Relaxed structures: Sn4S3SeTe4

One point defect at a time was put into Sn4S3SeTe4: Se vacancy; Sn vacancy (site 3 of 3). The perfect cell has 48 atoms. Its lattice was held, and the atoms relaxed.

Sn4S3SeTe4 (Cm), relaxed in r2SCAN:
{"group": "Cm", "cell": {"a": 13.656, "b": 7.953, "c": 7.848, "beta": 124.5}, "sites": [["S", "2a", 0.3697, 0.5, 0.596], ["S", "4b", 0.1204, 0.2767, 0.621], ["Se", "2a", 0.3799, 0.5, 0.1398], ["Sn", "2a", 0.129, 0.5, 0.8719], ["Sn", "2a", 0.1298, 0.5, 0.3868], ["Sn", "4b", 0.3812, 0.2551, 0.384], ["Te", "2a", 0.371, 0, 0.6419], ["Te", "2a", 0.3717, 0, 0.1061], ["Te", "4b", 0.1229, 0.2337, 0.1237]]}

Sn4S3SeTe4 (Cm), relaxed in PBEsol:
{"group": "Cm", "cell": {"a": 13.507, "b": 7.657, "c": 7.585, "beta": 123.69}, "sites": [["S", "2a", 0.1314, 0, 0.3936], ["S", "4b", 0.38, 0.2338, 0.3797], ["Se", "2a", 0.1207, 0, 0.873], ["Sn", "2a", 0.3674, 0, 0.1225], ["Sn", "2a", 0.3686, 0, 0.6135], ["Sn", "4b", 0.1158, 0.2454, 0.6117], ["Te", "2a", 0.1301, 0.5, 0.3239], ["Te", "2a", 0.1317, 0.5, 0.9335], ["Te", "4b", 0.3793, 0.3037, 0.8786]]}

A neutral Se vacancy in Sn4S3SeTe4 (Cm), 48-atom cell, relaxed in r2SCAN:
47
Lattice="-4.5639 -7.9526 6.3848 4.5639 -7.9526 -6.3848 4.6586 0 12.8365" pbc="T T T"
S 3.528 -10.291 -2.364
S 3.528 -5.615 -2.364
Sn 2.423 -12.009 -0.781
Sn 2.423 -3.896 -0.781
Te 4.709 -7.953 0.63
Te 1.199 -9.774 0.685
Te 1.199 -6.131 0.685
Te 1.062 -14.029 0.807
Te 1.062 -1.876 0.807
Sn 3.551 -9.977 2.389
Sn 3.551 -5.928 2.389
Sn 0.08 -11.791 2.469
Sn 6.915 -7.953 2.528
Sn 0.08 -4.114 2.469
S -1.222 -10.034 3.918
S -1.222 -5.871 3.918
Se 2.398 -11.844 4.005
S 5.689 -9.729 4.018
Te 2.102 -7.953 4.009
S 5.689 -6.176 4.018
Se 2.398 -4.062 4.005
Sn 4.476 -7.953 5.473
Te -0.069 -7.953 6.939
Te 3.436 -13.764 7.214
Te 3.436 -2.141 7.214
S -0.103 -11.863 7.326
Te 3.572 -10.008 7.334
Te 3.572 -5.897 7.334
S -0.103 -4.042 7.326
S 6.938 -7.953 7.91
Sn 2.039 -7.953 8.724
Sn 6.109 -10.105 8.829
Sn 6.109 -5.8 8.829
Sn -1.123 -9.997 8.852
Sn -1.123 -5.909 8.852
S 1.109 -9.723 10.357
S 1.109 -6.182 10.357
Te 4.578 -11.795 10.522
Te -2.408 -7.953 10.5
Te 4.578 -4.11 10.522
Sn 0.08 -7.953 12.011
Te 2.471 -11.868 13.38
Te 2.471 -4.038 13.38
S 2.178 -7.953 13.685
Sn 1.266 -9.876 15.224
Sn 1.266 -6.029 15.224
Se 0.124 -7.953 16.823

A neutral Se vacancy in Sn4S3SeTe4 (Cm), 48-atom cell, relaxed in PBEsol:
47
Lattice="-4.4055 -7.6566 6.1742 4.4055 -7.6566 -6.1742 4.7962 0 12.627" pbc="T T T"
S 3.499 -9.801 -2.276
S 3.499 -5.512 -2.276
Sn 2.367 -11.573 -0.738
Sn 2.367 -3.74 -0.738
Te 4.783 -7.657 0.47
Te 1.145 -9.092 0.659
Te 1.145 -6.221 0.659
Te 1.068 -13.79 0.8
Te 1.068 -1.523 0.8
Sn 0.156 -11.325 2.417
Sn 3.567 -9.578 2.412
Sn 3.567 -5.735 2.412
Sn 0.156 -3.988 2.417
Sn 6.853 -7.657 2.652
S -1.194 -9.604 3.801
S -1.194 -5.709 3.801
Se 2.377 -11.383 4.02
S 5.636 -9.453 4.01
S 5.636 -5.86 4.01
Se 2.377 -3.93 4.02
Te 1.93 -7.657 4.186
Sn 4.52 -7.657 5.568
Te 0.38 -7.657 6.739
Te 3.384 -12.991 7.055
S 0.018 -11.454 7.071
S 0.018 -3.859 7.071
Te 3.384 -2.322 7.055
Te 3.595 -10.135 7.225
Te 3.595 -5.179 7.225
S 6.843 -7.657 7.498
Sn 6.3 -9.725 8.709
Sn -0.9 -9.631 8.662
Sn -0.9 -5.682 8.662
Sn 6.3 -5.588 8.709
Sn 2.46 -7.657 8.755
S 1.245 -9.472 10.196
S 1.245 -5.841 10.196
Te -2.359 -7.657 10.405
Te 4.528 -11.034 10.481
Te 4.528 -4.279 10.481
Sn 0.306 -7.657 11.739
Te 2.788 -11.438 12.951
Te 2.788 -3.875 12.951
S 2.344 -7.657 13.386
Sn 1.414 -9.547 14.924
Sn 1.414 -5.766 14.924
Se 0.285 -7.657 16.574

A neutral Sn vacancy (site 3 of 3) in Sn4S3SeTe4 (Cm), 48-atom cell, relaxed in r2SCAN:
47
Lattice="-4.5639 -7.9526 6.3848 4.5639 -7.9526 -6.3848 4.6586 0 12.8365" pbc="T T T"
S 3.257 -10.045 -2.446
S 3.257 -5.855 -2.448
Sn 2.251 -11.815 -0.834
Sn 2.251 -4.085 -0.835
Te 4.644 -7.951 0.619
Te 1.024 -9.806 0.82
Te 1.024 -6.093 0.821
Te 1.129 -14.063 0.91
Te 1.128 -1.836 0.91
Sn 3.468 -9.917 2.409
Sn 3.469 -5.983 2.408
Sn -0.051 -11.971 2.532
Sn 6.868 -7.951 2.526
Sn -0.051 -3.928 2.533
Se 2.429 -11.965 3.92
Se 2.429 -3.932 3.918
S 5.641 -9.732 3.964
S 5.641 -6.168 3.964
S -1.204 -10.262 4.101
Te 2.12 -7.949 4.062
S -1.205 -5.638 4.1
Sn 4.634 -7.95 5.592
Te -0.011 -7.948 6.912
S -0.129 -12.108 7.134
Te 3.396 -10.072 7.13
Te 3.395 -5.826 7.129
S -0.129 -3.793 7.137
Te 3.475 -13.833 7.202
Te 3.478 -2.067 7.201
S 6.688 -7.95 7.336
Sn -0.894 -10.206 8.546
Sn -0.894 -5.695 8.551
Sn 5.759 -9.897 8.825
Sn 2.241 -7.949 8.774
Sn 5.758 -6.002 8.824
S 1.024 -9.857 10.094
S 1.028 -6.042 10.097
Se 4.559 -7.949 10.354
Te 4.456 -11.972 10.464
Te 4.456 -3.927 10.465
Te -0.311 -7.949 11.772
Te 2.396 -11.911 13.493
Te 2.396 -3.988 13.494
S 2.556 -7.95 14.256
Sn 1.294 -9.81 15.306
Sn 1.293 -6.089 15.305
Se 0.006 -7.95 16.887

A neutral Sn vacancy (site 3 of 3) in Sn4S3SeTe4 (Cm), 48-atom cell, relaxed in PBEsol:
47
Lattice="-4.4055 -7.6566 6.1742 4.4055 -7.6566 -6.1742 4.7962 0 12.627" pbc="T T T"
S 3.218 -9.649 -2.33
S 3.217 -5.659 -2.33
Sn 2.225 -11.428 -0.756
Sn 2.223 -3.881 -0.755
Te 4.741 -7.654 0.565
Te 1.044 -13.816 0.815
Te 1.025 -9.195 0.801
Te 1.025 -6.115 0.8
Te 1.045 -1.489 0.815
Sn 3.514 -9.566 2.399
Sn 3.513 -5.742 2.399
Sn 0.039 -11.508 2.476
Sn 0.039 -3.799 2.474
Sn 6.863 -7.653 2.592
S -1.146 -9.743 3.92
S -1.144 -5.565 3.92
Se 2.378 -11.549 3.973
S 5.633 -9.452 3.99
S 5.632 -5.856 3.99
Se 2.378 -3.758 3.971
Te 2.041 -7.654 4.134
Sn 4.635 -7.654 5.578
Te 0.296 -7.653 6.667
S -0.02 -11.544 6.977
S -0.02 -3.765 6.978
Te 3.462 -13.094 7.077
Te 3.427 -9.913 7.079
Te 3.428 -5.394 7.078
Te 3.459 -2.213 7.076
S 6.75 -7.654 7.185
Sn -0.826 -9.666 8.461
Sn -0.828 -5.642 8.463
Sn 5.867 -9.536 8.734
Sn 2.443 -7.653 8.743
Sn 5.867 -5.772 8.733
S 1.18 -9.485 10.082
S 1.181 -5.821 10.082
Se 4.705 -7.654 10.321
Te 4.402 -11.531 10.475
Te 4.4 -3.778 10.476
Te -0.229 -7.653 11.416
Te 2.701 -11.476 12.998
Te 2.7 -3.833 12.998
S 2.636 -7.655 13.589
Sn 1.557 -9.462 14.902
Sn 1.559 -5.847 14.903
Se 0.325 -7.654 16.523
